Relaxed structures: LiBC

Superlattices of LiBC and NaBC were built with (0001) interfaces. Each has n planes of Li and then n of Na, and n was varied. Each stands free: its atoms and lattice relaxed, so the two kinds of layer share one in-plane lattice. The two pure crystals are given unstrained, in the same structure.

LiBC (P63/mmc), relaxed in WC (Quantum ESPRESSO):
{"group": "P6_3/mmc", "cell": {"a": 2.743, "c": 6.983}, "sites": [["B", "2c", "1/3", "2/3", 0.25], ["C", "2d", "1/3", "2/3", 0.75], ["Li", "2a", 0, 0, 0]]}

NaLiB2C2 (P-3m1), 1 + 1 superlattice, relaxed in r2SCAN (VASP):
{"group": "P-3m1", "cell": {"a": 2.774, "c": 7.645}, "sites": [["B", "2d", "1/3", "2/3", 0.7272], ["C", "2d", "1/3", "2/3", 0.2725], ["Li", "1b", 0, 0, 0.5], ["Na", "1a", 0, 0, 0]]}

NaLiB2C2 (P-3m1), 1 + 1 superlattice, relaxed in PBEsol (VASP):
{"group": "P-3m1", "cell": {"a": 2.774, "c": 7.631}, "sites": [["B", "2d", "1/3", "2/3", 0.7262], ["C", "2d", "1/3", "2/3", 0.2735], ["Li", "1b", 0, 0, 0.5], ["Na", "1a", 0, 0, 0]]}

NaLiB2C2 (P-3m1), 1 + 1 superlattice, relaxed in WC (Quantum ESPRESSO):
{"group": "P-3m1", "cell": {"a": 2.776, "c": 7.653}, "sites": [["B", "2d", "1/3", "2/3", 0.7265], ["C", "2d", "1/3", "2/3", 0.2732], ["Li", "1b", 0, 0, 0.5], ["Na", "1a", 0, 0, 0]]}

NaLiB2C2 (P-6m2), 2 + 2 superlattice, relaxed in PBEsol (VASP):
{"group": "P-6m2", "cell": {"a": 2.774, "c": 15.263}, "sites": [["B", "1e", "2/3", "1/3", 0], ["B", "1f", "2/3", "1/3", 0.5], ["B", "2h", "1/3", "2/3", 0.2731], ["C", "1c", "1/3", "2/3", 0], ["C", "1d", "1/3", "2/3", 0.5], ["C", "2i", "2/3", "1/3", 0.273], ["Li", "2g", 0, 0, 0.3861], ["Na", "2g", 0, 0, 0.1362]]}

NaLiB2C2 (P-3m1), 3 + 3 superlattice, relaxed in r2SCAN (VASP):
{"group": "P-3m1", "cell": {"a": 2.774, "c": 22.948}, "sites": [["B", "2d", "1/3", "2/3", 0.0905], ["B", "2d", "1/3", "2/3", 0.4237], ["B", "2d", "1/3", "2/3", 0.7282], ["C", "2d", "1/3", "2/3", 0.2717], ["C", "2d", "1/3", "2/3", 0.5763], ["C", "2d", "1/3", "2/3", 0.9095], ["Li", "1b", 0, 0, 0.5], ["Li", "2c", 0, 0, 0.3474], ["Na", "1a", 0, 0, 0], ["Na", "2c", 0, 0, 0.1809]]}

NaLiB2C2 (P-3m1), 3 + 3 superlattice, relaxed in PBEsol (VASP):
{"group": "P-3m1", "cell": {"a": 2.774, "c": 22.895}, "sites": [["B", "2d", "1/3", "2/3", 0.0908], ["B", "2d", "1/3", "2/3", 0.4241], ["B", "2d", "1/3", "2/3", 0.7272], ["C", "2d", "1/3", "2/3", 0.2727], ["C", "2d", "1/3", "2/3", 0.5759], ["C", "2d", "1/3", "2/3", 0.9092], ["Li", "1b", 0, 0, 0.5], ["Li", "2c", 0, 0, 0.3482], ["Na", "1a", 0, 0, 0], ["Na", "2c", 0, 0, 0.1816]]}

NaLiB2C2 (P-6m2), 4 + 4 superlattice, relaxed in r2SCAN (VASP):
{"group": "P-6m2", "cell": {"a": 2.774, "c": 30.604}, "sites": [["B", "1c", "1/3", "2/3", 0], ["B", "1d", "1/3", "2/3", 0.5], ["B", "2h", "1/3", "2/3", 0.2716], ["B", "2i", "2/3", "1/3", 0.1356], ["B", "2i", "2/3", "1/3", 0.3856], ["C", "1e", "2/3", "1/3", 0], ["C", "1f", "2/3", "1/3", 0.5], ["C", "2h", "1/3", "2/3", 0.1356], ["C", "2h", "1/3", "2/3", 0.3856], ["C", "2i", "2/3", "1/3", 0.2715], ["Li", "2g", 0, 0, 0.3284], ["Li", "2g", 0, 0, 0.4428], ["Na", "2g", 0, 0, 0.0678], ["Na", "2g", 0, 0, 0.2035]]}

NaLiB2C2 (P-6m2), 4 + 4 superlattice, relaxed in PBEsol (VASP):
{"group": "P-6m2", "cell": {"a": 2.774, "c": 30.529}, "sites": [["B", "1c", "1/3", "2/3", 0], ["B", "1d", "1/3", "2/3", 0.5], ["B", "2h", "1/3", "2/3", 0.2727], ["B", "2i", "2/3", "1/3", 0.1362], ["B", "2i", "2/3", "1/3", 0.3862], ["C", "1e", "2/3", "1/3", 0], ["C", "1f", "2/3", "1/3", 0.5], ["C", "2h", "1/3", "2/3", 0.1362], ["C", "2h", "1/3", "2/3", 0.3862], ["C", "2i", "2/3", "1/3", 0.2726], ["Li", "2g", 0, 0, 0.3292], ["Li", "2g", 0, 0, 0.4431], ["Na", "2g", 0, 0, 0.0681], ["Na", "2g", 0, 0, 0.2043]]}
